Relaxed structures: Ta2CrSi6

In Ta2CrSi6, every Ta atom was replaced by Ti or Nb. Each began in the structure of Ta2CrSi6, and the atoms and the lattice relaxed within its symmetry.

Ta2CrSi6 (C222), relaxed in WC (GPAW):
{"group": "C222", "cell": {"a": 4.633, "b": 8.187, "c": 6.476}, "sites": [["Cr", "2b", 0, 0.5, 0], ["Si", "4g", 0, 0.16, 0], ["Si", "8l", 0.2466, 0.0772, 0.675], ["Ta", "4k", 0.25, 0.25, 0.3357]]}

Ti2CrSi6 (C222), relaxed in PBEsol (VASP):
{"group": "C222", "cell": {"a": 4.588, "b": 8.01, "c": 6.397}, "sites": [["Cr", "2b", 0, 0.5, 0], ["Si", "4g", 0, 0.1669, 0], ["Si", "8l", 0.2429, 0.0787, 0.6727], ["Ti", "4k", 0.25, 0.25, 0.3355]]}

Ti2CrSi6 (C222), relaxed in WC (GPAW):
{"group": "C222", "cell": {"a": 4.598, "b": 8.039, "c": 6.414}, "sites": [["Cr", "2b", 0, 0.5, 0], ["Si", "4g", 0, 0.1668, 0], ["Si", "8l", 0.2429, 0.0786, 0.6727], ["Ti", "4k", 0.25, 0.25, 0.3356]]}

Nb2CrSi6 (C222), relaxed in WC (GPAW):
{"group": "C222", "cell": {"a": 4.637, "b": 8.18, "c": 6.477}, "sites": [["Cr", "2b", 0, 0.5, 0], ["Nb", "4k", 0.25, 0.25, 0.3345], ["Si", "4g", 0, 0.1605, 0], ["Si", "8l", 0.2465, 0.0776, 0.6746]]}
